Relaxed structures: ZrTiBr3Cl3

One point defect at a time was put into ZrTiBr3Cl3: Cl vacancy; Br vacancy; Ti interstitial. The perfect cell has 24 atoms. Its lattice was held, and the atoms relaxed.

A neutral Cl vacancy in ZrTiBr3Cl3 (P31m), 24-atom cell, spin-polarized, relaxed in PBE+D3(BJ) (VASP):
23
Lattice="-3.2558 -5.6393 5.9647 6.5117 0 5.9647 -3.2558 5.6393 5.9647" pbc="T T T"
Ti -0.012 0 2.986
Cl -2.298 -3.86 4.442
Cl 0.95 -1.742 4.413
Cl -2.035 0 4.406
Cl 0.95 1.742 4.413
Cl -2.298 3.86 4.442
Zr -0.046 0 5.928
Br -1.105 -1.855 7.505
Br 2.099 0 7.495
Br -1.105 1.855 7.505
Ti -0.033 0 8.985
Cl 0.949 -1.756 10.382
Cl -2.024 0 10.424
Cl 0.949 1.756 10.382
Zr 0.015 0 11.903
Zr -6.278 0 12.006
Br 2.119 -3.852 13.36
Br 2.248 0 13.36
Br 2.119 3.852 13.36
Br -1.081 -1.794 13.567
Br -4.246 0 13.562
Br -1.081 1.794 13.567
Ti 0.225 0 14.896

A neutral Br vacancy in ZrTiBr3Cl3 (P31m), 24-atom cell, spin-polarized, relaxed in PBE+D3(BJ) (VASP):
23
Lattice="-3.2558 -5.6393 5.9647 6.5117 0 5.9647 -3.2558 5.6393 5.9647" pbc="T T T"
Ti 0.019 0.033 2.994
Cl 1.106 1.916 4.256
Cl -2.271 -3.933 4.415
Cl 4.483 -0.058 4.432
Cl -2.292 3.853 4.432
Cl 0.952 -1.682 4.513
Cl -1.933 -0.017 4.513
Zr 0.175 0.304 5.775
Br 2.106 -0.161 7.517
Br -1.192 1.743 7.517
Ti 0.092 0.159 9.11
Cl 0.923 -1.749 10.34
Cl -1.976 -0.075 10.34
Cl 1.051 1.82 10.486
Zr 0.001 0.001 11.929
Zr 3.241 5.614 11.89
Br 2.146 -3.802 13.44
Br -4.366 -0.042 13.44
Br -1.094 -1.894 13.452
Br 2.14 -0.083 13.482
Br -1.142 1.812 13.482
Br 2.183 3.78 13.508
Ti -0.023 -0.04 14.942

A neutral Ti interstitial in ZrTiBr3Cl3 (P31m), 24-atom cell, spin-polarized, relaxed in PBE+D3(BJ) (VASP):
{"group": "R3", "cell": {"a": 11.279, "c": 17.894}, "sites": [["Br", "9b", 0.2068, 0.7607, 0.0882], ["Br", "9b", 0.2141, 0.4487, 0.7464], ["Br", "9b", 0.2158, 0.4375, 0.4221], ["Cl", "9b", 0.0838, 0.2234, 0.5832], ["Cl", "9b", 0.0867, 0.5352, 0.5792], ["Cl", "9b", 0.1044, 0.8905, 0.2476], ["Ti", "3a", 0, 0, 0.331], ["Ti", "9b", 0.0033, 0.3292, 0.1672], ["Zr", "9b", 0.0148, 0.3481, 0.9992]]}
